Relaxed structures: BaCoSe2O8

In BaCoSe2O8, one O atom in 24 (4-fold site) was replaced by N or S. All runs used one cell of 36 atoms, in which the atoms and the lattice relaxed.

BaCoSe2O8 (R-3), spin-polarized, relaxed in r2SCAN:
{"group": "R-3", "cell": {"a": 5.035, "c": 22.456}, "sites": [["Ba", "3a", 0, 0, 0], ["Co", "3b", 0, 0, 0.5], ["O", "6c", 0, 0, 0.3146], ["O", "18f", 0.0109, 0.6895, 0.221], ["Se", "6c", 0, 0, 0.2409]]}

BaCoSe2O8 (R-3), spin-polarized, relaxed in PBEsol:
{"group": "R-3", "cell": {"a": 5.002, "c": 22.34}, "sites": [["Ba", "3a", 0, 0, 0], ["Co", "3b", 0, 0, 0.5], ["O", "6c", 0, 0, 0.315], ["O", "18f", 0.0053, 0.3505, 0.8872], ["Se", "6c", 0, 0, 0.2404]]}

BaCoSe2O8 (R-3), spin-polarized, relaxed in HSE06:
{"group": "R-3", "cell": {"a": 5.052, "c": 22.894}, "sites": [["Ba", "3a", 0, 0, 0], ["Co", "3b", 0, 0, 0.5], ["O", "6c", 0, 0, 0.3124], ["O", "18f", 0.0126, 0.3181, 0.221], ["Se", "6c", 0, 0, 0.2405]]}

N substituting for O (4-fold site) in BaCoSe2O8 (R-3), 1 in 24, spin-polarized, relaxed in r2SCAN:
36
Lattice="-2.4943 1.4444 7.6749 7.4922 -4.3266 0.0013 7.4907 4.3239 0.004" pbc="T T T"
Ba 7.483 4.244 0.043
Ba 5.077 0.037 0.072
N 7.522 1.437 0.44
O 12.444 1.414 0.523
O 2.507 1.476 0.495
Se 7.505 1.444 2.094
Se 2.5 1.457 2.144
Se 12.472 1.428 2.174
O 6.579 -2.802 2.592
O 4.132 -1.55 2.621
O 9.169 -1.512 2.607
O 1.739 0.056 2.585
O 4.085 1.481 2.615
O 6.75 0.041 2.693
O 11.76 0.02 2.655
O 9.08 1.502 2.724
O 6.652 2.776 2.709
Co 7.49 -1.394 3.797
Co 5.038 2.854 3.844
Co 9.948 2.865 3.821
O 5.835 -1.377 5.04
O 3.394 -0.089 5.014
O 0.743 1.438 4.973
O 3.363 2.986 5.048
O 8.404 -0.075 5.073
O 5.713 1.376 5.108
O 10.733 1.405 5.077
O 8.354 3.012 5.101
O 5.916 4.273 5.084
Se 4.973 -0.049 5.507
Se 9.995 -0.006 5.516
Se 0.019 0.051 5.505
O 4.942 -0.088 7.156
O 9.982 -0.011 7.166
O 0.059 0.111 7.152
Ba 7.428 1.486 7.641

N substituting for O (4-fold site) in BaCoSe2O8 (R-3), 1 in 24, spin-polarized, relaxed in PBEsol:
36
Lattice="-2.4811 1.4375 7.6405 7.4549 -4.3054 0.0019 7.4537 4.3034 0.0049" pbc="T T T"
Ba 7.448 4.22 0.038
Ba 5.054 0.04 0.078
N 7.487 1.433 0.43
O 12.38 1.401 0.503
O 2.497 1.472 0.481
Se 7.469 1.437 2.091
Se 2.487 1.452 2.142
Se 12.41 1.419 2.165
O 6.572 -2.794 2.576
O 4.103 -1.518 2.605
O 9.106 -1.484 2.605
O 1.722 0.032 2.579
O 11.685 -0.002 2.647
O 4.091 1.477 2.612
O 6.702 0.022 2.694
O 9.059 1.494 2.729
O 6.604 2.784 2.71
Co 7.446 -1.395 3.781
Co 5.012 2.848 3.826
Co 9.909 2.851 3.805
O 0.756 1.446 4.943
O 5.818 -1.387 5.012
O 3.354 -0.079 4.985
O 3.357 2.948 5.016
O 8.334 -0.077 5.054
O 5.698 1.4 5.085
O 10.694 1.42 5.05
O 8.327 2.971 5.079
O 5.862 4.251 5.058
Se 0.021 0.047 5.475
Se 4.949 -0.042 5.478
Se 9.945 -0.006 5.486
O 4.919 -0.081 7.139
O 9.941 -0.014 7.148
O 0.054 0.109 7.135
Ba 7.388 1.48 7.592

N substituting for O (4-fold site) in BaCoSe2O8 (R-3), 1 in 24, spin-polarized, relaxed in HSE06:
36
Lattice="-2.5128 1.4529 7.9089 7.5164 -4.3501 -0.0092 7.5001 4.3219 -0.0056" pbc="T T T"
Ba 7.524 4.209 0.053
Ba 5.114 0.061 0.17
N 7.663 1.439 0.542
O 12.379 1.392 0.602
O 2.468 1.463 0.569
Se 12.456 1.394 2.24
Se 2.5 1.46 2.214
Se 7.512 1.468 2.182
O 6.539 -2.805 2.632
O 4.079 1.495 2.643
O 4.113 -1.588 2.722
O 9.186 -1.567 2.675
O 1.786 0.043 2.665
O 6.684 2.793 2.74
O 11.753 0.02 2.76
O 6.78 0.104 2.779
O 9.071 1.57 2.918
Co 7.503 -1.422 3.911
Co 9.959 2.825 3.91
Co 5.032 2.863 3.959
O 3.406 -0.155 5.017
O 0.774 1.415 5.084
O 5.834 -1.391 5.199
O 10.716 1.397 5.21
O 3.339 3.016 5.206
O 8.406 3.027 5.221
O 5.98 4.245 5.25
O 8.431 -0.076 5.261
O 5.666 1.328 5.267
Se 4.942 -0.095 5.622
Se 0.062 0.063 5.644
Se 10.012 -0.02 5.672
O 4.795 -0.133 7.255
O 10.051 -0.012 7.317
O 0.129 0.117 7.282
Ba 7.42 1.469 7.743

S substituting for O (4-fold site) in BaCoSe2O8 (R-3), 1 in 24, spin-polarized, relaxed in r2SCAN:
36
Lattice="-2.5528 1.4762 7.5993 7.6522 -4.42 -0.0037 7.6525 4.4205 -0.0004" pbc="T T T"
Ba 7.66 -4.233 0.023
Ba 4.935 -0.093 0.021
S 7.669 1.461 0.071
O 2.557 1.489 0.495
O 12.733 1.471 0.486
Se 12.744 1.472 2.146
Se 2.55 1.481 2.157
Se 7.657 1.471 2.174
O 6.689 -2.862 2.568
O 4.229 -1.606 2.582
O 9.347 -1.594 2.585
O 12.025 0.05 2.584
O 1.81 0.062 2.575
O 6.91 0.065 2.649
O 4.144 1.541 2.591
O 6.803 2.816 2.646
O 9.243 1.539 2.661
Co 7.651 -1.462 3.808
Co 5.112 2.938 3.812
Co 10.189 2.948 3.815
O 5.949 -1.348 5.01
O 3.496 -0.065 4.999
O 8.619 -0.078 5.032
O 0.739 1.417 4.982
O 5.827 1.406 5.04
O 10.95 1.419 5.018
O 3.412 3.079 5.009
O 6.064 4.358 5.011
O 8.516 3.083 5.057
Se -0.002 0.015 5.465
Se 5.084 -0.008 5.463
Se 10.218 0.002 5.463
O 5.064 -0.068 7.115
O 10.186 0.027 7.116
O 0.029 0.076 7.116
Ba 7.829 1.365 7.571

S substituting for O (4-fold site) in BaCoSe2O8 (R-3), 1 in 24, spin-polarized, relaxed in PBEsol:
36
Lattice="-2.539 1.4672 7.5437 7.6024 -4.3914 -0.0068 7.6015 4.3898 -0.0029" pbc="T T T"
Ba 7.606 -4.203 0.032
Ba 4.897 -0.095 0.042
S 7.622 1.445 0.03
O 2.535 1.486 0.479
O 12.646 1.458 0.468
Se 7.608 1.459 2.145
Se 12.657 1.459 2.142
Se 2.529 1.474 2.155
O 6.674 -2.837 2.559
O 4.178 -1.571 2.57
O 9.269 -1.555 2.579
O 1.779 0.037 2.563
O 6.859 0.031 2.629
O 11.933 0.015 2.57
O 4.146 1.529 2.579
O 9.212 1.541 2.642
O 6.73 2.815 2.619
Co 7.598 -1.448 3.778
Co 5.082 2.914 3.776
Co 10.116 2.926 3.779
O 3.436 -0.069 4.942
O 0.74 1.44 4.938
O 5.928 -1.361 4.968
O 8.535 -0.085 4.99
O 5.795 1.427 4.997
O 10.891 1.438 4.966
O 3.416 3.033 4.961
O 8.477 3.039 5.007
O 5.99 4.319 4.964
Se -0.004 0.016 5.416
Se 5.042 -0.009 5.412
Se 10.158 0.001 5.409
O 5.013 -0.07 7.075
O 10.129 0.027 7.075
O 0.029 0.076 7.079
Ba 7.784 1.352 7.502

S substituting for O (4-fold site) in BaCoSe2O8 (R-3), 1 in 24, spin-polarized, relaxed in HSE06:
36
Lattice="-2.5737 1.4885 7.8017 7.6752 -4.441 -0.0201 7.6682 4.429 -0.0106" pbc="T T T"
Ba 7.684 -4.244 0.046
Ba 4.932 -0.104 0.089
S 7.715 1.444 0.152
O 12.726 1.443 0.529
O 2.562 1.536 0.568
Se 2.548 1.506 2.223
Se 12.751 1.452 2.181
Se 7.677 1.467 2.251
O 6.668 -2.867 2.596
O 4.23 -1.644 2.623
O 12.06 0.044 2.642
O 1.83 0.083 2.611
O 9.364 -1.621 2.657
O 6.93 0.078 2.722
O 4.126 1.559 2.66
O 6.812 2.792 2.704
O 9.23 1.548 2.77
Co 7.657 -1.471 3.887
Co 5.124 2.94 3.915
Co 10.203 2.96 3.896
O 5.956 -1.335 5.128
O 3.519 -0.07 5.074
O 0.72 1.413 5.065
O 10.957 1.406 5.119
O 3.427 3.11 5.134
O 6.093 4.354 5.135
O 8.667 -0.098 5.16
O 5.817 1.388 5.197
O 8.529 3.127 5.204
Se -0.006 0.042 5.592
Se 5.075 -0.025 5.58
Se 10.259 -0.007 5.57
O 5.018 -0.106 7.221
O 10.235 0.023 7.216
O 0.023 0.15 7.232
Ba 7.864 1.341 7.619
